Relaxed structures: MnGa2Se4

Biaxial strain was applied to MnGa2Se4 in the (001) plane. Positive strain is tensile. Indices refer to the conventional cell of the ordered crystal (I-42m). The atoms and the rest of the lattice relaxed, so that the only stress is the imposed one.

MnGa2Se4 (I-42m), -0.8% biaxial strain in the (001) plane, spin-polarized, relaxed in PBE (GPAW):
{"group": "I-42m", "cell": {"a": 5.488, "c": 11.759}, "sites": [["Ga", "4d", 0, 0.5, 0.25], ["Mn", "2b", 0, 0, 0.5], ["Se", "8i", 0.2324, 0.2324, 0.8786]]}

MnGa2Se4 (I-42m), -1.6% biaxial strain in the (001) plane, spin-polarized, relaxed in PBE (GPAW):
{"group": "I-42m", "cell": {"a": 5.444, "c": 11.849}, "sites": [["Ga", "4d", 0, 0.5, 0.25], ["Mn", "2b", 0, 0, 0.5], ["Se", "8i", 0.2317, 0.2317, 0.8784]]}

MnGa2Se4 (I-42m), -2.4% biaxial strain in the (001) plane, spin-polarized, relaxed in PBE (GPAW):
{"group": "I-42m", "cell": {"a": 5.4, "c": 11.939}, "sites": [["Ga", "4d", 0, 0.5, 0.25], ["Mn", "2b", 0, 0, 0.5], ["Se", "8i", 0.2311, 0.2311, 0.8783]]}

MnGa2Se4 (I-42m), -2.4% biaxial strain in the (001) plane, other dimensions held, spin-polarized, relaxed in PBE (GPAW):
{"group": "I-42m", "cell": {"a": 5.4, "c": 11.669}, "sites": [["Ga", "4d", 0, 0.5, 0.25], ["Mn", "2b", 0, 0, 0.5], ["Se", "8i", 0.2286, 0.2286, 0.8803]]}
